Relaxed structures: CoPt3Ni2Si3

In CoPt3Ni2Si3, every Pt atom was replaced by Ru or Pd. Each began in the structure of CoPt3Ni2Si3, and the atoms and the lattice relaxed within its symmetry.

CoPt3Ni2Si3 (I-4m2), spin-polarized, unstable to distortion according to a learned potential, relaxed in PBEsol (VASP):
{"group": "I-4m2", "cell": {"a": 3.935, "c": 16.477}, "sites": [["Co", "2a", 0, 0, 0], ["Ni", "4e", 0, 0, 0.3341], ["Pt", "2d", 0, 0.5, 0.75], ["Pt", "4f", 0, 0.5, 0.0829], ["Si", "2c", 0, 0.5, 0.25], ["Si", "4f", 0, 0.5, 0.5832]]}
